Relaxed structures: WMo2N3

The Mo and W atoms of WMo2N3 were arranged in different patterns on the sites that they share. All patterns used one cell of 12 atoms with 6 of these sites, and the atoms and the lattice relaxed.

WMo2N3 (P-6m2), unstable to distortion according to a learned potential, relaxed in PBE (CP2K):
{"group": "P-6m2", "cell": {"a": 2.854, "c": 17.153}, "sites": [["Mo", "2g", 0, 0, 0.0828], ["Mo", "2g", 0, 0, 0.2485], ["N", "1d", "1/3", "2/3", 0.5], ["N", "1e", "2/3", "1/3", 0], ["N", "2h", "1/3", "2/3", 0.1665], ["N", "2i", "2/3", "1/3", 0.3347], ["W", "2g", 0, 0, 0.4158]]}

WMo2N3 (P63/mmc), unstable to distortion according to a learned potential, relaxed in PBE (CP2K):
{"group": "P6_3/mmc", "cell": {"a": 2.854, "c": 17.149}, "sites": [["Mo", "4e", 0, 0, 0.1671], ["N", "2c", "1/3", "2/3", 0.25], ["N", "4f", "1/3", "2/3", 0.5818], ["W", "2a", 0, 0, 0]]}

WMo2N3 (P-3m1), unstable to distortion according to a learned potential, relaxed in PBE (CP2K):
{"group": "P-3m1", "cell": {"a": 2.855, "c": 17.147}, "sites": [["Mo", "1a", 0, 0, 0], ["Mo", "1b", 0, 0, 0.5], ["Mo", "2c", 0, 0, 0.1657], ["N", "2d", "1/3", "2/3", 0.0834], ["N", "2d", "1/3", "2/3", 0.4153], ["N", "2d", "1/3", "2/3", 0.7486], ["W", "2c", 0, 0, 0.3329]]}
